Relaxed structures: Ca3Al2N4

In Ca3Al2N4, every Al atom was replaced by Sc, Ga or In. Each began in the structure of Ca3Al2N4, and the atoms and the lattice relaxed within its symmetry.

Ca3Sc2N4 (C2/c), relaxed in PBE (VASP):
{"group": "C2/c", "cell": {"a": 10.918, "b": 8.501, "c": 6.167, "beta": 90.53}, "sites": [["Ca", "4e", 0, 0.3963, 0.25], ["Ca", "8f", 0.1123, 0.1296, 0.4867], ["N", "8f", 0.1201, 0.1673, 0.0673], ["N", "8f", 0.1476, 0.4162, 0.5645], ["Sc", "8f", 0.1902, 0.3762, 0.8942]]}

Ca3Ga2N4 (C2/c), relaxed in PBE (VASP):
{"group": "C2/c", "cell": {"a": 10.703, "b": 8.403, "c": 5.618, "beta": 91.16}, "sites": [["Ca", "4e", 0, 0.399, 0.25], ["Ca", "8f", 0.1163, 0.1354, 0.547], ["Ga", "8f", 0.2033, 0.3809, 0.9044], ["N", "8f", 0.117, 0.1746, 0.0167], ["N", "8f", 0.1576, 0.418, 0.5666]]}

Ca3In2N4 (C2/c), relaxed in PBE (VASP):
{"group": "C2/c", "cell": {"a": 11.021, "b": 8.762, "c": 6.006, "beta": 90.32}, "sites": [["Ca", "4e", 0, 0.389, 0.25], ["Ca", "8f", 0.1108, 0.1327, 0.9477], ["In", "8f", 0.2012, 0.3801, 0.6158], ["N", "8f", 0.1076, 0.1635, 0.4931], ["N", "8f", 0.1493, 0.4048, 0.9615]]}

Ca3Ga2N4 (C2/c), held on the lattice of Ca3Al2N4, relaxed in PBE (VASP):
{"group": "C2/c", "cell": {"a": 10.614, "b": 8.299, "c": 5.543, "beta": 92.14}, "sites": [["Ca", "4e", 0, 0.3978, 0.25], ["Ca", "8f", 0.1162, 0.1339, 0.5462], ["Ga", "8f", 0.2023, 0.3806, 0.9055], ["N", "8f", 0.1161, 0.1736, 0.0174], ["N", "8f", 0.1572, 0.4174, 0.5659]]}
